Relaxed structures: Y3Pt2Zn9

One point defect at a time was put into Y3Pt2Zn9: Zn vacancy (9-fold site); Y vacancy (next to 4 Pt and 12 Zn); Y vacancy (next to 2 Pt and 14 Zn). The perfect cell has 28 atoms. Its lattice was held, and the atoms relaxed.

Y3Pt2Zn9 (C2/m), relaxed in r2SCAN:
{"group": "C2/m", "cell": {"a": 13.644, "b": 8.853, "c": 4.229, "beta": 108.05}, "sites": [["Pt", "4h", 0, 0.29, 0.5], ["Y", "2a", 0, 0, 0], ["Y", "4i", 0.1897, 0.5, 0.6898], ["Zn", "2b", 0, 0.5, 0], ["Zn", "8j", 0.1286, 0.2795, 0.1288], ["Zn", "8j", 0.1727, 0.1409, 0.6729]]}

Y3Pt2Zn9 (started in C2/m), relaxed in PBEsol (doubtful: it relaxed to a cell whose proportions differ from the given one's by over 8%):
{"group": "Immm", "cell": {"a": 4.2, "b": 8.778, "c": 12.872}, "sites": [["Pt", "4h", 0, 0.208, 0.5], ["Y", "2a", 0, 0, 0], ["Y", "4i", 0, 0, 0.31], ["Zn", "2d", 0, 0.5, 0], ["Zn", "8l", 0, 0.2798, 0.1291], ["Zn", "8l", 0, 0.3593, 0.327]]}

Y3Pt2Zn9 (started in C2/m), relaxed in r2SCAN+SOC:
{"group": "Immm", "cell": {"a": 4.228, "b": 8.849, "c": 12.962}, "sites": [["Pt", "4h", 0, 0.2091, 0.5], ["Y", "2a", 0, 0, 0], ["Y", "4i", 0, 0, 0.3101], ["Zn", "2d", 0, 0.5, 0], ["Zn", "8l", 0, 0.2796, 0.1286], ["Zn", "8l", 0, 0.3591, 0.3277]]}

A neutral Zn vacancy (9-fold site) in Y3Pt2Zn9 (C2/m), 28-atom cell, relaxed in r2SCAN:
27
Lattice="2.1143 4.4265 -6.4862 2.1143 -4.4265 -6.4862 -8.4574 0 0" pbc="T T T"
Zn 2.078 -1.241 -10.76
Zn -2.08 -1.21 -10.75
Zn 2.071 1.284 -10.726
Zn -2.035 1.363 -10.656
Y -4.225 0.01 -8.947
Y -0.008 -0.012 -8.911
Zn -2.125 -1.945 -8.259
Zn 2.121 -1.983 -8.196
Zn 2.094 1.95 -8.209
Zn -2.121 2.008 -7.992
Pt -4.253 -1.883 -6.508
Pt 0.038 -1.917 -6.512
Zn -2.11 -0.167 -6.457
Zn -6.336 0.032 -6.5
Pt 0.039 1.787 -6.464
Pt -4.291 1.875 -6.494
Y -6.271 4.374 -6.482
Y -2.139 -4.077 -6.302
Zn -6.331 -1.968 -4.858
Zn -2.12 1.946 -4.949
Zn -6.353 1.945 -4.757
Y -0.065 -0.094 -4.065
Y -4.18 -0.043 -4.087
Zn -6.325 -1.28 -2.278
Zn -6.34 1.188 -2.256
Zn -2.121 1.236 -2.318
Zn -2.157 -1.228 -2.115

A neutral Zn vacancy (9-fold site) in Y3Pt2Zn9 (C2/m), 28-atom cell, relaxed in PBEsol (doubtful: it relaxed to a cell whose proportions differ from the given one's by over 8%):
27
Lattice="2.1002 4.3888 -6.436 2.1002 -4.3888 -6.436 -8.4009 0 0" pbc="T T T"
Zn -2.061 -1.166 -10.679
Zn 2.063 -1.218 -10.66
Zn 2.009 1.295 -10.627
Zn -1.96 1.388 -10.553
Y -4.189 0.014 -8.891
Y -0.001 -0.028 -8.826
Zn -2.104 -1.931 -8.198
Zn 2.115 -1.963 -8.14
Zn 2.094 1.924 -8.133
Zn -2.101 1.974 -7.924
Pt 0.049 -1.906 -6.465
Pt -4.222 -1.848 -6.453
Zn -2.098 -0.176 -6.386
Zn -6.294 0.018 -6.44
Pt -4.254 1.838 -6.44
Pt 0.045 1.794 -6.418
Y 2.057 4.342 -6.443
Y -2.15 -4.067 -6.268
Zn -2.102 1.932 -4.893
Zn -6.28 -1.964 -4.795
Zn -6.302 1.944 -4.715
Y -4.164 -0.018 -4.05
Y -0.044 -0.076 -4.04
Zn -6.276 -1.265 -2.254
Zn -2.101 1.199 -2.304
Zn -2.138 -1.281 -2.21
Zn -6.295 1.178 -2.232

A neutral Y vacancy (next to 4 Pt and 12 Zn) in Y3Pt2Zn9 (C2/m), 28-atom cell, relaxed in r2SCAN:
{"group": "C2/m", "cell": {"a": 13.644, "b": 8.853, "c": 8.457, "beta": 108.05}, "sites": [["Pt", "8j", 0.0001, 0.2983, 0.7413], ["Y", "2c", 0, 0, 0.5], ["Y", "4i", 0.1889, 0.5, 0.8513], ["Y", "4i", 0.1904, 0.5, 0.3382], ["Zn", "2b", 0, 0.5, 0], ["Zn", "2d", 0, 0.5, 0.5], ["Zn", "8j", 0.1102, 0.2576, 0.0557], ["Zn", "8j", 0.1306, 0.2817, 0.5653], ["Zn", "8j", 0.1719, 0.143, 0.8354], ["Zn", "8j", 0.1721, 0.1412, 0.3383]]}

A neutral Y vacancy (next to 4 Pt and 12 Zn) in Y3Pt2Zn9 (C2/m), 28-atom cell, relaxed in PBEsol (doubtful: it relaxed to a cell whose proportions differ from the given one's by over 8%):
{"group": "C2/m", "cell": {"a": 13.54, "b": 8.778, "c": 8.401, "beta": 108.07}, "sites": [["Pt", "8j", 0.0002, 0.2999, 0.7417], ["Y", "2c", 0, 0, 0.5], ["Y", "4i", 0.1893, 0.5, 0.8514], ["Y", "4i", 0.1905, 0.5, 0.3385], ["Zn", "2b", 0, 0.5, 0], ["Zn", "2d", 0, 0.5, 0.5], ["Zn", "8j", 0.1111, 0.2573, 0.056], ["Zn", "8j", 0.131, 0.282, 0.5655], ["Zn", "8j", 0.1726, 0.141, 0.3386], ["Zn", "8j", 0.1734, 0.1433, 0.8358]]}

A neutral Y vacancy (next to 2 Pt and 14 Zn) in Y3Pt2Zn9 (C2/m), 28-atom cell, relaxed in r2SCAN:
27
Lattice="2.1143 4.4265 -6.4862 2.1143 -4.4265 -6.4862 -8.4574 0 0" pbc="T T T"
Zn 2.167 -1.228 -10.75
Zn 2.167 1.228 -10.75
Zn -2.204 -1.246 -10.596
Zn -2.204 1.246 -10.596
Y 0.01 0 -8.955
Zn 2.225 -1.862 -8.201
Zn 2.225 1.862 -8.201
Zn -2.207 -1.838 -8.1
Zn -2.207 1.838 -8.1
Pt 0.001 -1.819 -6.494
Zn -6.314 0 -6.533
Pt 0.001 1.819 -6.494
Pt -4.235 -2.055 -6.437
Zn -2.089 0 -6.397
Pt -4.235 2.055 -6.437
Zn -6.361 -1.904 -4.87
Zn -6.361 1.904 -4.87
Zn -2.113 -1.981 -4.784
Zn -2.113 1.981 -4.784
Y -4.221 0 -4.089
Y -0.014 0 -3.992
Zn -6.306 -1.305 -2.341
Zn -6.306 1.305 -2.341
Zn -2.137 -1.291 -2.222
Zn -2.137 1.291 -2.222
Y -8.37 0 -0.092
Y -4.32 0 -0.035

A neutral Y vacancy (next to 2 Pt and 14 Zn) in Y3Pt2Zn9 (C2/m), 28-atom cell, relaxed in PBEsol (doubtful: it relaxed to a cell whose proportions differ from the given one's by over 8%):
27
Lattice="2.1002 4.3888 -6.436 2.1002 -4.3888 -6.436 -8.4009 0 0" pbc="T T T"
Zn 2.153 -1.216 -10.685
Zn 2.153 1.216 -10.685
Zn -2.2 -1.232 -10.528
Zn -2.2 1.232 -10.528
Y 0.008 0 -8.912
Zn 2.198 -1.85 -8.15
Zn 2.198 1.85 -8.15
Zn -2.186 -1.821 -8.049
Zn -2.186 1.821 -8.049
Zn -6.223 0 -6.489
Pt -4.206 -1.984 -6.39
Pt -0.002 -1.745 -6.447
Pt -0.002 1.745 -6.447
Pt -4.206 1.984 -6.39
Zn -2.123 0 -6.342
Zn -6.323 -1.875 -4.823
Zn -6.323 1.875 -4.823
Zn -2.103 -1.968 -4.733
Zn -2.103 1.968 -4.733
Y -4.189 0 -4.026
Y -0.025 0 -3.951
Zn -6.267 -1.282 -2.31
Zn -6.267 1.282 -2.31
Zn -2.122 -1.275 -2.191
Zn -2.122 1.275 -2.191
Y -8.278 0 -0.082
Y -4.261 0 -0.034

A neutral Y vacancy (next to 2 Pt and 14 Zn) in Y3Pt2Zn9 (C2/m), 28-atom cell, relaxed in r2SCAN+SOC:
27
Lattice="2.114 4.4246 -6.481 2.114 -4.4246 -6.481 -8.4559 0 0" pbc="T T T"
Zn 2.165 -1.228 -10.739
Zn 2.165 1.228 -10.739
Zn -2.203 -1.247 -10.589
Zn -2.203 1.247 -10.589
Y 0.01 0 -8.944
Zn 2.224 -1.863 -8.191
Zn 2.224 1.863 -8.191
Zn -2.205 -1.84 -8.093
Zn -2.205 1.84 -8.093
Pt 0.001 -1.815 -6.488
Zn -6.307 0 -6.529
Pt 0.001 1.815 -6.488
Pt -4.233 -2.051 -6.431
Zn -2.095 0 -6.394
Pt -4.233 2.051 -6.431
Zn -6.36 -1.903 -4.869
Zn -6.36 1.903 -4.869
Zn -2.112 -1.981 -4.783
Zn -2.112 1.981 -4.783
Y -4.219 0 -4.086
Y -0.014 0 -3.993
Zn -6.307 -1.305 -2.338
Zn -6.307 1.305 -2.338
Zn -2.134 -1.29 -2.219
Zn -2.134 1.29 -2.219
Y -8.37 0 -0.089
Y -4.322 0 -0.036
